CaNi2B2 (Fddd)

The starting structure is that of CaIr2B2 (Fddd), with Ir replaced by Ni.

VASP relaxed the atoms and the lattice in PBE, with PBE PAW potentials (B, Ca_pv, Ni_pv), a 520 eV cutoff, Gaussian smearing of 0.1 eV and 6×6×6 k-points along the computed cell's own vectors. The spins are collinear and spin–orbit coupling is left out, so no moment has an orbital part. An atom's moment is the part within a sphere round it, so the atoms' moments needn't add up to the cell's.

Computing times, on virtual CPUs of a shared Intel Xeon server
Method | k-points | Work | Runs | Total CPU time
PBE (VASP) | 6×6×6 | 1 cell of 10 atoms, relaxed | 7 | 2.5 h
A total includes any relaxation, mostly from another method's geometry, and further runs for band edges, spin states, other properties or references, whose cells and meshes can differ.

The PBE formation energy is against the pure elements, each relaxed by the same method, and has no fitted corrections. In a test on known compounds, such values lay typically 0.05 eV per atom from measured enthalpies, and over 0.18 in one case of ten. It doesn't show whether the crystal is stable against other compounds.

Net spin moment of the 10-atom cell: PBE gives 0.00 μB
Formation energy: PBE gives −0.265 eV/atom
Volume: PBE gives 12.58 Å³ per atom

In PBE the state given has no atom with a moment of 0.1 μB or more, and no gap or one of under 0.1 eV. Its spins started with sizes of 1.5 μB on Ni. The crystal was first relaxed from a start with parallel spins, and two other patterns of signs were then tried at that geometry. Both ended with much the same moments as the first. An order that wasn't tried may lie lower. The relaxation kept the symmetry of the atoms and their starting spins. Any distortions of under 0.02 Å were then averaged out.

The crystal is orthorhombic, Fddd (No. 70, origin choice 1), with a = 5.729 Å, b = 9.088 Å, c = 9.661 Å. These and the sites are of the conventional cell, and the computed one has 10 atoms.

Element | Site | Position | Spin moment in PBE (μB)
B | 16f | 0, 0.1746, 0 | 0.00
Ca | 8b | 0, 0, 1/2 | 0.00
Ni | 16g | 0, 0, 0.1298 | 0.00